Monoclinic LuWN3 from first principles

This crystal was built from YWN3 (C2/m) by replacing Y by Lu.

Method
We optimised the atoms and lattice with plane-wave HSE06 in VASP, keeping the symmetry. For comparison we relaxed it with r2SCAN (VASP) and the machine-learned potential MACE-MPA-0.

Computing times, on virtual CPUs of a shared Intel Xeon server
Method | k-points | One run
HSE06 (VASP) | 4×2×4 | 27 min on 16 CPUs
r2SCAN (VASP) | 7×4×7 | 5.6 min on 2 CPUs
MS-PBEl (VASP) | 7×4×7 | 5.9 min on 2 CPUs
mBJ (VASP) | 7×4×7 | 27 min on 2 CPUs
LC-ωPBE (VASP) | 4×2×4 | 18 min on 16 CPUs
MACE-MPA-0 | n/a | under 1 s on 1 CPU
One run is the wall time to compute the 10-atom cell from scratch, at fixed geometry with those k-points, plus any analysis of its bands, orbitals and charges, which differs between methods. Semilocal runs correct the energies, forces and stresses of HSE06 (VASP) for a coarse k-mesh, and a single run's time leaves them out.

Spin-orbit coupling is left out of the properties listed below, though the crystal holds W. The HSE06 k-mesh is coarse, which can put its gap about 0.1 eV off.

Structure
data_LuWN3
_symmetry_space_group_name_H-M 'C2/m'
_symmetry_Int_Tables_number 12
_cell_length_a 13.602
_cell_length_b 3.501
_cell_length_c 5.859
_cell_angle_alpha 90
_cell_angle_beta 93.91
_cell_angle_gamma 90
loop_
_atom_site_label
_atom_site_fract_x
_atom_site_fract_y
_atom_site_fract_z
N1 0.0341 0 0.7188
N2 0.3104 0 0.3555
N3 0.6154 0 0.1194
Lu1 0.1426 0 0.3798
W1 0.4176 0 0.1837

Properties
Property | HSE06 | r2SCAN | MACE-MPA-0
Band gap (eV) | 1.35 | 0.79 | n/a
Formation energy (eV/atom) | −0.981 | −1.161 | −1.068
Volume per atom (Å³) | 13.92 | 13.91 | 14.18
Bulk modulus (GPa) | n/a | n/a | 141
Harmonic-mean electron mass (m_e) | n/a | 0.458 | n/a

In HSE06 the gap is indirect; the conduction edge is mainly W d. LC-ωPBE typically makes a semiconductor's gap 4.5 eV too wide. The hybrid LC-ωPBE in the program VASP disagrees on the band gap, giving 6.68 eV. PBEsol in the program VASP disagrees on the band gap, giving 0.24 eV.

Stability
At 0 K, MACE-MPA-0 finds no imaginary vibration in a supercell of 80 atoms.